Relaxed structures: Ti6InSb2

The amount of Bi in Ti6InSb2 was varied, by putting it in place of one Sb atom in cells of 27 and 18 atoms. In each cell the atoms and the lattice relaxed.

Bi substituting for Sb in Ti6InSb2 (P-62m), 16.7% Bi, relaxed in r2SCAN (VASP):
{"group": "R3", "cell": {"a": 12.619, "c": 11.242}, "sites": [["Bi", "3a", 0, 0, 0.5003], ["In", "9b", 0.0001, 0.668, 0.0002], ["Sb", "3a", 0, 0, 0.1665], ["Sb", "3a", 0, 0, 0.833], ["Sb", "9b", 0.0002, 0.3343, 0.8332], ["Ti", "9b", 0.0827, 0.5786, 0.1663], ["Ti", "9b", 0.0857, 0.8391, 0.1679], ["Ti", "9b", 0.0864, 0.5801, 0.4997], ["Ti", "9b", 0.1958, 0.466, 0.3358], ["Ti", "9b", 0.1961, 0.4668, 0.9975], ["Ti", "9b", 0.1971, 0.061, 0.9995]]}

Bi substituting for Sb in Ti6InSb2 (P-62m), 16.7% Bi, relaxed in PBEsol (GPAW):
{"group": "R3", "cell": {"a": 12.554, "c": 10.984}, "sites": [["Bi", "3a", 0, 0, 0.5004], ["In", "9b", 0.0003, 0.6683, 0.0002], ["Sb", "3a", 0, 0, 0.1665], ["Sb", "3a", 0, 0, 0.8329], ["Sb", "9b", 0.0002, 0.3343, 0.8332], ["Ti", "9b", 0.0833, 0.5777, 0.1663], ["Ti", "9b", 0.0866, 0.8407, 0.1682], ["Ti", "9b", 0.0872, 0.5793, 0.4994], ["Ti", "9b", 0.196, 0.4653, 0.3357], ["Ti", "9b", 0.1962, 0.4663, 0.9976], ["Ti", "9b", 0.1974, 0.0616, 0.9995]]}

Bi substituting for Sb in Ti6InSb2 (P-62m), 25% Bi, relaxed in r2SCAN (VASP):
{"group": "P-6", "cell": {"a": 7.288, "c": 7.518}, "sites": [["Bi", "1a", 0, 0, 0], ["In", "2i", "2/3", "1/3", 0.2534], ["Sb", "1b", 0, 0, 0.5], ["Sb", "1c", "1/3", "2/3", 0], ["Sb", "1d", "1/3", "2/3", 0.5], ["Ti", "3j", 0.4153, 0.3378, 0], ["Ti", "3k", 0.4064, 0.3335, 0.5], ["Ti", "6l", 0.0752, 0.3377, 0.2536]]}

Bi substituting for Sb in Ti6InSb2 (P-62m), 25% Bi, relaxed in PBEsol (GPAW):
{"group": "P-6", "cell": {"a": 7.249, "c": 7.351}, "sites": [["Bi", "1a", 0, 0, 0], ["In", "2i", "2/3", "1/3", 0.2537], ["Sb", "1b", 0, 0, 0.5], ["Sb", "1c", "1/3", "2/3", 0], ["Sb", "1d", "1/3", "2/3", 0.5], ["Ti", "3j", 0.4134, 0.3381, 0], ["Ti", "3k", 0.404, 0.3335, 0.5], ["Ti", "6l", 0.0742, 0.3379, 0.2537]]}
